Relaxed structures: PdTe2

Films of PdTe2 with (11-20) faces were cut to different thicknesses. Each has the bulk's composition, and bare surfaces. The in-plane lattice was held at the bulk's, and all atoms relaxed.

The (11-20) surface of PdTe2 (P-3m1), 4.0 Å film, relaxed in PBEsol (VASP):
6
Lattice="5.0644 0 0 0 6.9973 0 0 0 15.02" pbc="T T F"
Te 3.518 1.491 6.603
Te 1.546 5.507 6.603
Pd 0 3.499 6.962
Pd 0 0 8.058
Te 1.546 2.008 8.417
Te 3.518 4.989 8.417

The (11-20) surface of PdTe2 (P-3m1), 8.1 Å film, relaxed in PBEsol (VASP):
12
Lattice="5.0644 0 0 0 6.9973 0 0 0 19.06" pbc="T T F"
Te 3.999 1.101 6.459
Te 1.066 5.896 6.459
Pd 0 3.499 6.699
Te 1.447 2.28 8.55
Te 3.618 4.717 8.55
Pd 0 0 8.624
Pd 0 3.499 10.436
Te 3.618 1.219 10.51
Te 1.447 5.779 10.51
Pd 0 0 12.361
Te 1.066 2.398 12.601
Te 3.999 4.6 12.601

The (11-20) surface of PdTe2 (P-3m1), 10.1 Å film, relaxed in PBEsol (VASP):
15
Lattice="5.0644 0 0 0 6.9973 0 0 0 21.08" pbc="T T F"
Te 3.71 1.301 6.649
Te 1.354 5.697 6.649
Pd 0 3.499 6.817
Pd 0 0 8.524
Te 1.497 2.206 8.508
Te 3.567 4.791 8.508
Te 3.77 1.226 10.54
Pd 0 3.499 10.54
Te 1.295 5.772 10.54
Pd 0 0 12.556
Te 1.497 2.206 12.572
Te 3.567 4.791 12.572
Pd 0 3.499 14.263
Te 3.71 1.301 14.431
Te 1.354 5.697 14.431
